Relaxed structures: Ni2AuIn2

In Ni2AuIn2, one In atom in 12 was replaced by Zn, Hg or Pb. All runs used one cell of 30 atoms, in which the atoms and the lattice relaxed.

Ni2AuIn2 (P4/mbm), relaxed in r2SCAN:
{"group": "P4/mbm", "cell": {"a": 6.9, "c": 3.363}, "sites": [["Au", "2a", 0, 0, 0], ["In", "4h", 0.1666, 0.3334, 0.5], ["Ni", "4g", 0.1306, 0.6306, 0]]}

Ni2AuIn2 (P4/mbm), relaxed in PBEsol:
{"group": "P4/mbm", "cell": {"a": 6.867, "c": 3.335}, "sites": [["Au", "2a", 0, 0, 0], ["In", "4h", 0.1673, 0.3327, 0.5], ["Ni", "4g", 0.13, 0.63, 0]]}

Ni2AuIn2 (P4/mbm), relaxed in r2SCAN+rVV10:
{"group": "P4/mbm", "cell": {"a": 6.884, "c": 3.326}, "sites": [["Au", "2a", 0, 0, 0], ["In", "4h", 0.1669, 0.3331, 0.5], ["Ni", "4g", 0.1305, 0.6305, 0]]}

Ni2AuIn2 (P4/mbm), relaxed in HSE06:
{"group": "P4/mbm", "cell": {"a": 6.958, "c": 3.298}, "sites": [["Au", "2a", 0, 0, 0], ["In", "4h", 0.1659, 0.3341, 0.5], ["Ni", "4g", 0.1313, 0.6313, 0]]}

Zn substituting for In in Ni2AuIn2 (P4/mbm), 1 in 12, relaxed in r2SCAN:
{"group": "Amm2", "cell": {"a": 10.028, "b": 9.774, "c": 9.671}, "sites": [["Au", "4e", 0.5, 0.2492, 0.7522], ["Au", "8f", 0.1608, 0.2482, 0.2473], ["In", "2a", 0, 0, 0.166], ["In", "4c", 0.3284, 0, 0.1656], ["In", "4c", 0.3339, 0, 0.8327], ["In", "4d", 0, 0.1665, 0.5009], ["In", "8f", 0.3304, 0.1679, 0.5024], ["Ni", "2b", 0.5, 0, 0.3677], ["Ni", "2b", 0.5, 0, 0.6279], ["Ni", "4c", 0.1583, 0, 0.6401], ["Ni", "4c", 0.1667, 0, 0.3738], ["Ni", "4e", 0.5, 0.1302, 0.0034], ["Ni", "8f", 0.1603, 0.1277, 0.9914], ["Zn", "2a", 0, 0, 0.8363]]}

Zn substituting for In in Ni2AuIn2 (P4/mbm), 1 in 12, relaxed in PBEsol:
{"group": "Amm2", "cell": {"a": 9.936, "b": 9.726, "c": 9.639}, "sites": [["Au", "4e", 0.5, 0.2497, 0.7515], ["Au", "8f", 0.16, 0.2491, 0.248], ["In", "2a", 0, 0, 0.1672], ["In", "4c", 0.3294, 0, 0.1661], ["In", "4c", 0.3328, 0, 0.8319], ["In", "4d", 0, 0.167, 0.4999], ["In", "8f", 0.3305, 0.1686, 0.5026], ["Ni", "2b", 0.5, 0, 0.3692], ["Ni", "2b", 0.5, 0, 0.6283], ["Ni", "4c", 0.1578, 0, 0.6381], ["Ni", "4c", 0.1675, 0, 0.3735], ["Ni", "4e", 0.5, 0.1296, 0.0019], ["Ni", "8f", 0.1605, 0.1274, 0.9928], ["Zn", "2a", 0, 0, 0.8358]]}

Zn substituting for In in Ni2AuIn2 (P4/mbm), 1 in 12, relaxed in r2SCAN+rVV10:
{"group": "Amm2", "cell": {"a": 9.872, "b": 9.766, "c": 9.675}, "sites": [["Au", "4e", 0.5, 0.2495, 0.7518], ["Au", "8f", 0.1609, 0.2489, 0.2478], ["In", "2a", 0, 0, 0.167], ["In", "4c", 0.3289, 0, 0.1658], ["In", "4c", 0.3332, 0, 0.8323], ["In", "4d", 0, 0.1667, 0.5004], ["In", "8f", 0.3305, 0.1683, 0.5026], ["Ni", "2b", 0.5, 0, 0.3685], ["Ni", "2b", 0.5, 0, 0.628], ["Ni", "4c", 0.1578, 0, 0.639], ["Ni", "4c", 0.1672, 0, 0.3736], ["Ni", "4e", 0.5, 0.1298, 0.0026], ["Ni", "8f", 0.1598, 0.1274, 0.9921], ["Zn", "2a", 0, 0, 0.8357]]}

Zn substituting for In in Ni2AuIn2 (P4/mbm), 1 in 12, relaxed in HSE06:
{"group": "Amm2", "cell": {"a": 9.811, "b": 9.852, "c": 9.79}, "sites": [["Au", "4e", 0.5, 0.2495, 0.7512], ["Au", "8f", 0.1605, 0.2498, 0.7488], ["In", "2a", 0, 0, 0.1658], ["In", "4c", 0.3302, 0, 0.1651], ["In", "4c", 0.3321, 0, 0.8331], ["In", "4d", 0, 0.1658, 0.4999], ["In", "8f", 0.3311, 0.1672, 0.502], ["Ni", "2b", 0.5, 0, 0.3679], ["Ni", "2b", 0.5, 0, 0.6296], ["Ni", "4c", 0.1595, 0, 0.6371], ["Ni", "4c", 0.1674, 0, 0.3715], ["Ni", "4e", 0.5, 0.1307, 0.0015], ["Ni", "8f", 0.1611, 0.1289, 0.9945], ["Zn", "2a", 0, 0, 0.8364]]}

Hg substituting for In in Ni2AuIn2 (P4/mbm), 1 in 12, relaxed in r2SCAN:
{"group": "Amm2", "cell": {"a": 10.182, "b": 9.72, "c": 9.724}, "sites": [["Au", "4e", 0.5, 0.2494, 0.7506], ["Au", "8f", 0.168, 0.248, 0.2493], ["Hg", "2a", 0, 0, 0.832], ["In", "2a", 0, 0, 0.1648], ["In", "4c", 0.3321, 0, 0.168], ["In", "4c", 0.3349, 0, 0.8331], ["In", "4d", 0, 0.1674, 0.504], ["In", "8f", 0.3335, 0.1669, 0.499], ["Ni", "2b", 0.5, 0, 0.3683], ["Ni", "2b", 0.5, 0, 0.6288], ["Ni", "4c", 0.1632, 0, 0.3712], ["Ni", "4c", 0.1708, 0, 0.6308], ["Ni", "4e", 0.5, 0.1302, 0.0019], ["Ni", "8f", 0.1682, 0.1303, 0.9984]]}

Hg substituting for In in Ni2AuIn2 (P4/mbm), 1 in 12, relaxed in PBEsol:
{"group": "Amm2", "cell": {"a": 10.083, "b": 9.679, "c": 9.681}, "sites": [["Au", "4e", 0.5, 0.2498, 0.7501], ["Au", "8f", 0.167, 0.2488, 0.2497], ["Hg", "2a", 0, 0, 0.8324], ["In", "2a", 0, 0, 0.1655], ["In", "4c", 0.3328, 0, 0.1685], ["In", "4c", 0.3338, 0, 0.8321], ["In", "4d", 0, 0.1682, 0.5028], ["In", "8f", 0.3334, 0.1674, 0.4994], ["Ni", "2b", 0.5, 0, 0.3698], ["Ni", "2b", 0.5, 0, 0.6291], ["Ni", "4c", 0.1641, 0, 0.371], ["Ni", "4c", 0.1691, 0, 0.6297], ["Ni", "4e", 0.5, 0.1297, 0.0006], ["Ni", "8f", 0.1684, 0.1297, 0.9992]]}

Hg substituting for In in Ni2AuIn2 (P4/mbm), 1 in 12, relaxed in r2SCAN+rVV10:
{"group": "Amm2", "cell": {"a": 10.056, "b": 9.702, "c": 9.707}, "sites": [["Au", "4e", 0.5, 0.2495, 0.7505], ["Au", "8f", 0.1676, 0.2482, 0.2495], ["Hg", "2a", 0, 0, 0.8322], ["In", "2a", 0, 0, 0.1649], ["In", "4c", 0.3323, 0, 0.1684], ["In", "4c", 0.3346, 0, 0.8325], ["In", "4d", 0, 0.168, 0.5037], ["In", "8f", 0.3334, 0.167, 0.4991], ["Ni", "2b", 0.5, 0, 0.3689], ["Ni", "2b", 0.5, 0, 0.6287], ["Ni", "4c", 0.1631, 0, 0.3713], ["Ni", "4c", 0.17, 0, 0.6304], ["Ni", "4e", 0.5, 0.1299, 0.0016], ["Ni", "8f", 0.1686, 0.1299, 0.9986]]}

Hg substituting for In in Ni2AuIn2 (P4/mbm), 1 in 12, relaxed in HSE06:
{"group": "Amm2", "cell": {"a": 9.999, "b": 9.796, "c": 9.802}, "sites": [["Au", "4e", 0.5, 0.2498, 0.7497], ["Au", "8f", 0.1669, 0.2491, 0.2501], ["Hg", "2a", 0, 0, 0.8337], ["In", "2a", 0, 0, 0.1635], ["In", "4c", 0.3334, 0, 0.8333], ["In", "4c", 0.3334, 0, 0.1676], ["In", "4d", 0, 0.1671, 0.503], ["In", "8f", 0.3338, 0.166, 0.499], ["Ni", "2b", 0.5, 0, 0.3688], ["Ni", "2b", 0.5, 0, 0.6307], ["Ni", "4c", 0.1633, 0, 0.3693], ["Ni", "4c", 0.1705, 0, 0.6298], ["Ni", "4e", 0.5, 0.1308, 0.0001], ["Ni", "8f", 0.1696, 0.1313, 0.0003]]}

Pb substituting for In in Ni2AuIn2 (P4/mbm), 1 in 12, relaxed in r2SCAN:
{"group": "Amm2", "cell": {"a": 10.119, "b": 9.789, "c": 9.779}, "sites": [["Au", "4e", 0.5, 0.2499, 0.2509], ["Au", "8f", 0.177, 0.2462, 0.2484], ["In", "2a", 0, 0, 0.1696], ["In", "4c", 0.3335, 0, 0.1653], ["In", "4c", 0.3359, 0, 0.8349], ["In", "4d", 0, 0.1659, 0.4977], ["In", "8f", 0.3339, 0.1659, 0.5007], ["Ni", "2b", 0.5, 0, 0.369], ["Ni", "2b", 0.5, 0, 0.6309], ["Ni", "4c", 0.1677, 0, 0.6319], ["Ni", "4c", 0.1683, 0, 0.3703], ["Ni", "4e", 0.5, 0.1314, 0.0014], ["Ni", "8f", 0.1662, 0.1319, 0.9993], ["Pb", "2a", 0, 0, 0.8324]]}

Pb substituting for In in Ni2AuIn2 (P4/mbm), 1 in 12, relaxed in PBEsol:
{"group": "Amm2", "cell": {"a": 10.029, "b": 9.743, "c": 9.734}, "sites": [["Au", "4e", 0.5, 0.2497, 0.2506], ["Au", "8f", 0.177, 0.2467, 0.2488], ["In", "2a", 0, 0, 0.17], ["In", "4c", 0.3339, 0, 0.1662], ["In", "4c", 0.3356, 0, 0.8339], ["In", "4d", 0, 0.1669, 0.4979], ["In", "8f", 0.334, 0.1666, 0.5005], ["Ni", "2b", 0.5, 0, 0.3698], ["Ni", "2b", 0.5, 0, 0.6304], ["Ni", "4c", 0.1677, 0, 0.6308], ["Ni", "4c", 0.1681, 0, 0.3706], ["Ni", "4e", 0.5, 0.1307, 0.0009], ["Ni", "8f", 0.1667, 0.1311, 0.9997], ["Pb", "2a", 0, 0, 0.8317]]}

Pb substituting for In in Ni2AuIn2 (P4/mbm), 1 in 12, relaxed in r2SCAN+rVV10:
{"group": "Amm2", "cell": {"a": 10.017, "b": 9.761, "c": 9.749}, "sites": [["Au", "4e", 0.5, 0.2498, 0.2508], ["Au", "8f", 0.1765, 0.2463, 0.2486], ["In", "2a", 0, 0, 0.1698], ["In", "4c", 0.3337, 0, 0.1655], ["In", "4c", 0.3359, 0, 0.8345], ["In", "4d", 0, 0.1661, 0.4977], ["In", "8f", 0.3339, 0.1661, 0.5008], ["Ni", "2b", 0.5, 0, 0.369], ["Ni", "2b", 0.5, 0, 0.6308], ["Ni", "4c", 0.1674, 0, 0.6318], ["Ni", "4c", 0.1685, 0, 0.3703], ["Ni", "4e", 0.5, 0.1313, 0.0012], ["Ni", "8f", 0.1663, 0.1317, 0.9993], ["Pb", "2a", 0, 0, 0.8323]]}

Pb substituting for In in Ni2AuIn2 (P4/mbm), 1 in 12, relaxed in HSE06:
{"group": "Amm2", "cell": {"a": 9.919, "b": 9.875, "c": 9.852}, "sites": [["Au", "4e", 0.5, 0.2494, 0.2508], ["Au", "8f", 0.1774, 0.2462, 0.2485], ["In", "2a", 0, 0, 0.1688], ["In", "4c", 0.3337, 0, 0.1642], ["In", "4c", 0.3356, 0, 0.8352], ["In", "4d", 0, 0.1656, 0.4974], ["In", "8f", 0.3337, 0.1648, 0.5013], ["Ni", "2b", 0.5, 0, 0.3682], ["Ni", "2b", 0.5, 0, 0.6322], ["Ni", "4c", 0.1651, 0, 0.6332], ["Ni", "4c", 0.1686, 0, 0.3694], ["Ni", "4e", 0.5, 0.1323, 0.0006], ["Ni", "8f", 0.166, 0.1323, 0.999], ["Pb", "2a", 0, 0, 0.8342]]}
